Crystal record: PdNiIn2 (P21/m)

PdNiIn2 was modelled from PdNiGe2 (P21/m; itself made from NiSi by substitution) by replacing Ge by In.

How was it computed?
The geometry is from PBE (VASP, 500 eV cutoff) under symmetry constraints. Values from the machine-learned potential SevenNet-l3i5 follow a separate relaxation.

Computing times, on virtual CPUs of a shared server
Method | k-points | One run
PBE (VASP) | 7×11×6 | 2.4 min on 6 CPUs
SevenNet-l3i5 | n/a | under 1 s on 1 CPU
One run is the wall time to compute the 8-atom cell from scratch, at fixed geometry with those k-points, plus any analysis of its bands, orbitals and charges, which differs between methods.

The cell's proportions changed by 40% as it relaxed. The density of states is a broadened average over interpolated bands, and can be 20% or more from the value at the Fermi level itself. The properties listed below are for a state with no moment on Ni.

Where are the atoms?
The crystal is monoclinic (P21/m). Its primitive cell in fractional coordinates:
a, b, c = 5.908, 4.394, 5.434 Å; α, β, γ = 90°, 93.1°, 90°
Ni 0.5492 0.25 0.6527
Ni 0.4508 0.75 0.3473
In 0.8204 0.75 0.6323
In 0.1796 0.25 0.3677
In 0.3444 0.75 0.8495
In 0.6556 0.25 0.1505
Pd 0.0392 0.25 0.844
Pd 0.9608 0.75 0.156

What does the calculation predict?
Property | Method and value
Formation energy (eV/atom) | PBE gives −0.276, SevenNet-l3i5 gives −0.295
Volume per atom (Å³) | PBE gives 17.60, SevenNet-l3i5 gives 17.71
Bulk modulus (GPa) | SevenNet-l3i5 gives 103
Density of states at E_F (states/eV per atom) | PBE gives 0.47

It has no band gap in PBE. Local-orbital LDA in the program SIESTA disagrees on the volume per atom, giving 16.20 Å³.

What is known of its stability?
At 0 K, SevenNet-l3i5 finds no imaginary vibration in a supercell of 64 atoms.